Relaxed structures: MgCd2ZnSe4

In MgCd2ZnSe4, every Mg atom was replaced by Be or Ca. Each began in the structure of MgCd2ZnSe4, and the atoms and the lattice relaxed within its symmetry.

MgCd2ZnSe4 (R3m), relaxed in r2SCAN (our DFT code):
{"group": "R3m", "cell": {"a": 4.217, "c": 41.511}, "sites": [["Cd", "3a", 0, 0, 0.5019], ["Cd", "3a", 0, 0, 0.7477], ["Mg", "3a", 0, 0, 0.2524], ["Se", "3a", 0, 0, 0.0576], ["Se", "3a", 0, 0, 0.3146], ["Se", "3a", 0, 0, 0.5657], ["Se", "3a", 0, 0, 0.8114], ["Zn", "3a", 0, 0, 0.9986]]}

MgCd2ZnSe4 (R3m), relaxed in LDA (VASP):
{"group": "R3m", "cell": {"a": 4.152, "c": 40.827}, "sites": [["Cd", "3a", 0, 0, 0.5018], ["Cd", "3a", 0, 0, 0.7477], ["Mg", "3a", 0, 0, 0.2524], ["Se", "3a", 0, 0, 0.0577], ["Se", "3a", 0, 0, 0.315], ["Se", "3a", 0, 0, 0.5655], ["Se", "3a", 0, 0, 0.8114], ["Zn", "3a", 0, 0, 0.9986]]}

MgCd2ZnSe4 (R3m), relaxed in r2SCAN+D3(BJ) (our DFT code):
{"group": "R3m", "cell": {"a": 4.193, "c": 41.302}, "sites": [["Cd", "3a", 0, 0, 0.2523], ["Cd", "3a", 0, 0, 0.498], ["Mg", "3a", 0, 0, 0.7476], ["Se", "3a", 0, 0, 0.1886], ["Se", "3a", 0, 0, 0.4342], ["Se", "3a", 0, 0, 0.6854], ["Se", "3a", 0, 0, 0.9425], ["Zn", "3a", 0, 0, 0.0015]]}

BeCd2ZnSe4 (R3m), relaxed in r2SCAN (our DFT code):
{"group": "R3m", "cell": {"a": 4.063, "c": 40.727}, "sites": [["Be", "3a", 0, 0, 0.2539], ["Cd", "3a", 0, 0, 0.507], ["Cd", "3a", 0, 0, 0.7483], ["Se", "3a", 0, 0, 0.0541], ["Se", "3a", 0, 0, 0.3081], ["Se", "3a", 0, 0, 0.5716], ["Se", "3a", 0, 0, 0.8125], ["Zn", "3a", 0, 0, 0.9945]]}

BeCd2ZnSe4 (R3m), relaxed in PBEsol (our DFT code):
{"group": "R3m", "cell": {"a": 4.033, "c": 40.392}, "sites": [["Be", "3a", 0, 0, 0.2535], ["Cd", "3a", 0, 0, 0.5071], ["Cd", "3a", 0, 0, 0.7484], ["Se", "3a", 0, 0, 0.0542], ["Se", "3a", 0, 0, 0.308], ["Se", "3a", 0, 0, 0.5717], ["Se", "3a", 0, 0, 0.8126], ["Zn", "3a", 0, 0, 0.9944]]}

CaCd2ZnSe4 (R3m), relaxed in PBEsol (our DFT code):
{"group": "R3m", "cell": {"a": 4.265, "c": 42.677}, "sites": [["Ca", "3a", 0, 0, 0.2532], ["Cd", "3a", 0, 0, 0.4974], ["Cd", "3a", 0, 0, 0.7478], ["Se", "3a", 0, 0, 0.0602], ["Se", "3a", 0, 0, 0.3202], ["Se", "3a", 0, 0, 0.5587], ["Se", "3a", 0, 0, 0.8094], ["Zn", "3a", 0, 0, 0.0032]]}

CaCd2ZnSe4 (R3m), relaxed in LDA (VASP):
{"group": "R3m", "cell": {"a": 4.218, "c": 42.289}, "sites": [["Ca", "3a", 0, 0, 0.7466], ["Cd", "3a", 0, 0, 0.2522], ["Cd", "3a", 0, 0, 0.5025], ["Se", "3a", 0, 0, 0.1907], ["Se", "3a", 0, 0, 0.4412], ["Se", "3a", 0, 0, 0.6798], ["Se", "3a", 0, 0, 0.94], ["Zn", "3a", 0, 0, 0.997]]}

CaCd2ZnSe4 (R3m), relaxed in r2SCAN+D3(BJ) (our DFT code):
{"group": "R3m", "cell": {"a": 4.277, "c": 42.782}, "sites": [["Ca", "3a", 0, 0, 0.7467], ["Cd", "3a", 0, 0, 0.2522], ["Cd", "3a", 0, 0, 0.5025], ["Se", "3a", 0, 0, 0.1907], ["Se", "3a", 0, 0, 0.4411], ["Se", "3a", 0, 0, 0.6799], ["Se", "3a", 0, 0, 0.94], ["Zn", "3a", 0, 0, 0.9968]]}

CaCd2ZnSe4 (R3m), relaxed in WC (SIESTA):
{"group": "R3m", "cell": {"a": 4.289, "c": 42.731}, "sites": [["Ca", "3a", 0, 0, 0.747], ["Cd", "3a", 0, 0, 0.2522], ["Cd", "3a", 0, 0, 0.5027], ["Se", "3a", 0, 0, 0.1905], ["Se", "3a", 0, 0, 0.4409], ["Se", "3a", 0, 0, 0.6802], ["Se", "3a", 0, 0, 0.9396], ["Zn", "3a", 0, 0, 0.997]]}
